Relaxed structures: LaYAl2O6

A uniaxial stress strained LaYAl2O6 along [001]. Positive strain is tensile. The atoms and the rest of the lattice relaxed, so that the only stress is the imposed one.

LaYAl2O6 (I-42m), -1% uniaxial strain along [001], relaxed in PBEsol (VASP):
{"group": "I-42m", "cell": {"a": 5.274, "c": 7.463}, "sites": [["Al", "4d", 0, 0.5, 0.25], ["La", "2b", 0, 0, 0.5], ["O", "4c", 0, 0.5, 0], ["O", "8i", 0.2004, 0.2004, 0.7618], ["Y", "2a", 0, 0, 0]]}

LaYAl2O6 (I-42m), -0.5% uniaxial strain along [001], relaxed in PBEsol (VASP):
{"group": "I-42m", "cell": {"a": 5.266, "c": 7.5}, "sites": [["Al", "4d", 0, 0.5, 0.25], ["La", "2b", 0, 0, 0.5], ["O", "4c", 0, 0.5, 0], ["O", "8i", 0.2, 0.2, 0.7619], ["Y", "2a", 0, 0, 0]]}

LaYAl2O6 (I-42m), +0.5% uniaxial strain along [001], relaxed in PBEsol (VASP):
{"group": "I-42m", "cell": {"a": 5.249, "c": 7.576}, "sites": [["Al", "4d", 0, 0.5, 0.25], ["La", "2b", 0, 0, 0.5], ["O", "4c", 0, 0.5, 0], ["O", "8i", 0.1992, 0.1992, 0.7621], ["Y", "2a", 0, 0, 0]]}

LaYAl2O6 (I-42m), +1% uniaxial strain along [001], relaxed in PBEsol (VASP):
{"group": "I-42m", "cell": {"a": 5.241, "c": 7.614}, "sites": [["Al", "4d", 0, 0.5, 0.25], ["La", "2b", 0, 0, 0.5], ["O", "4c", 0, 0.5, 0], ["O", "8i", 0.1988, 0.1988, 0.7622], ["Y", "2a", 0, 0, 0]]}

LaYAl2O6 (I-42m), +1% uniaxial strain along [001], other dimensions held, relaxed in PBEsol (VASP):
{"group": "I-42m", "cell": {"a": 5.257, "c": 7.614}, "sites": [["Al", "4d", 0, 0.5, 0.25], ["La", "2b", 0, 0, 0.5], ["O", "4c", 0, 0.5, 0], ["O", "8i", 0.1987, 0.1987, 0.7622], ["Y", "2a", 0, 0, 0]]}
